Relaxed structures: Ca2IrAgC

In Ca2IrAgC, one Ag atom in 6 was replaced by Pt or Pb. All runs used one cell of 30 atoms, in which the atoms and the lattice relaxed.

Ca2IrAgC (P4/mmm), relaxed in HSE06:
{"group": "P4/mmm", "cell": {"a": 5.176, "c": 3.815}, "sites": [["Ag", "1c", 0.5, 0.5, 0], ["C", "1b", 0, 0, 0.5], ["Ca", "2e", 0, 0.5, 0.5], ["Ir", "1a", 0, 0, 0]]}

Ca2IrAgC (P4/mmm), relaxed in HSE12:
{"group": "P4/mmm", "cell": {"a": 5.179, "c": 3.81}, "sites": [["Ag", "1c", 0.5, 0.5, 0], ["C", "1b", 0, 0, 0.5], ["Ca", "2e", 0, 0.5, 0.5], ["Ir", "1a", 0, 0, 0]]}

Pt substituting for Ag in Ca2IrAgC (P4/mmm), 1 in 6, relaxed in r2SCAN:
{"group": "I4/mmm", "cell": {"a": 7.254, "c": 22.885}, "sites": [["Ag", "2b", 0, 0, 0.5], ["Ag", "4e", 0, 0, 0.1693], ["Ag", "4e", 0, 0, 0.3353], ["C", "4d", 0, 0.5, 0.25], ["C", "8g", 0, 0.5, 0.0835], ["Ca", "8f", 0.25, 0.25, 0.25], ["Ca", "16m", 0.2428, 0.2428, 0.0798], ["Ir", "4c", 0, 0.5, 0], ["Ir", "8g", 0, 0.5, 0.1665], ["Pt", "2a", 0, 0, 0]]}

Pt substituting for Ag in Ca2IrAgC (P4/mmm), 1 in 6, relaxed in PBEsol:
{"group": "I4/mmm", "cell": {"a": 7.153, "c": 22.845}, "sites": [["Ag", "2b", 0, 0, 0.5], ["Ag", "4e", 0, 0, 0.1687], ["Ag", "4e", 0, 0, 0.3352], ["C", "4d", 0, 0.5, 0.25], ["C", "8g", 0, 0.5, 0.0835], ["Ca", "8f", 0.25, 0.25, 0.25], ["Ca", "16m", 0.2433, 0.2433, 0.08], ["Ir", "4c", 0, 0.5, 0], ["Ir", "8g", 0, 0.5, 0.1666], ["Pt", "2a", 0, 0, 0]]}

Pt substituting for Ag in Ca2IrAgC (P4/mmm), 1 in 6, relaxed in HSE06:
{"group": "I4/mmm", "cell": {"a": 7.307, "c": 22.834}, "sites": [["Ag", "2b", 0, 0, 0.5], ["Ag", "4e", 0, 0, 0.1695], ["Ag", "4e", 0, 0, 0.3352], ["C", "4d", 0, 0.5, 0.25], ["C", "8g", 0, 0.5, 0.0836], ["Ca", "8f", 0.25, 0.25, 0.25], ["Ca", "16m", 0.2425, 0.2425, 0.0798], ["Ir", "4c", 0, 0.5, 0], ["Ir", "8g", 0, 0.5, 0.1665], ["Pt", "2a", 0, 0, 0]]}

Pt substituting for Ag in Ca2IrAgC (P4/mmm), 1 in 6, relaxed in HSE12:
{"group": "I4/mmm", "cell": {"a": 7.312, "c": 22.803}, "sites": [["Ag", "2b", 0, 0, 0.5], ["Ag", "4e", 0, 0, 0.1697], ["Ag", "4e", 0, 0, 0.335], ["C", "4d", 0, 0.5, 0.25], ["C", "8g", 0, 0.5, 0.0836], ["Ca", "8f", 0.25, 0.25, 0.25], ["Ca", "16m", 0.2425, 0.2425, 0.0798], ["Ir", "4c", 0, 0.5, 0], ["Ir", "8g", 0, 0.5, 0.1665], ["Pt", "2a", 0, 0, 0]]}

Pb substituting for Ag in Ca2IrAgC (P4/mmm), 1 in 6, relaxed in r2SCAN:
{"group": "I4/mmm", "cell": {"a": 7.272, "c": 22.994}, "sites": [["Ag", "2b", 0, 0, 0.5], ["Ag", "4e", 0, 0, 0.1701], ["Ag", "4e", 0, 0, 0.3305], ["C", "4d", 0, 0.5, 0.25], ["C", "8g", 0, 0.5, 0.0836], ["Ca", "8f", 0.25, 0.25, 0.25], ["Ca", "16m", 0.2473, 0.2473, 0.4147], ["Ir", "4c", 0, 0.5, 0], ["Ir", "8g", 0, 0.5, 0.1665], ["Pb", "2a", 0, 0, 0]]}

Pb substituting for Ag in Ca2IrAgC (P4/mmm), 1 in 6, relaxed in PBEsol:
{"group": "I4/mmm", "cell": {"a": 7.174, "c": 22.952}, "sites": [["Ag", "2b", 0, 0, 0.5], ["Ag", "4e", 0, 0, 0.1689], ["Ag", "4e", 0, 0, 0.3304], ["C", "4d", 0, 0.5, 0.25], ["C", "8g", 0, 0.5, 0.0835], ["Ca", "8f", 0.25, 0.25, 0.25], ["Ca", "16m", 0.2467, 0.2467, 0.4143], ["Ir", "4c", 0, 0.5, 0], ["Ir", "8g", 0, 0.5, 0.1666], ["Pb", "2a", 0, 0, 0]]}

Pb substituting for Ag in Ca2IrAgC (P4/mmm), 1 in 6, relaxed in HSE06:
{"group": "I4/mmm", "cell": {"a": 7.32, "c": 22.942}, "sites": [["Ag", "2b", 0, 0, 0.5], ["Ag", "4e", 0, 0, 0.17], ["Ag", "4e", 0, 0, 0.3302], ["C", "4d", 0, 0.5, 0.25], ["C", "8g", 0, 0.5, 0.0837], ["Ca", "8f", 0.25, 0.25, 0.25], ["Ca", "16m", 0.2479, 0.2479, 0.4149], ["Ir", "4c", 0, 0.5, 0], ["Ir", "8g", 0, 0.5, 0.1664], ["Pb", "2a", 0, 0, 0]]}

Pb substituting for Ag in Ca2IrAgC (P4/mmm), 1 in 6, relaxed in HSE12:
{"group": "I4/mmm", "cell": {"a": 7.323, "c": 22.911}, "sites": [["Ag", "2b", 0, 0, 0.5], ["Ag", "4e", 0, 0, 0.1703], ["Ag", "4e", 0, 0, 0.33], ["C", "4d", 0, 0.5, 0.25], ["C", "8g", 0, 0.5, 0.0837], ["Ca", "8f", 0.25, 0.25, 0.25], ["Ca", "16m", 0.2481, 0.2481, 0.4149], ["Ir", "4c", 0, 0.5, 0], ["Ir", "8g", 0, 0.5, 0.1664], ["Pb", "2a", 0, 0, 0]]}
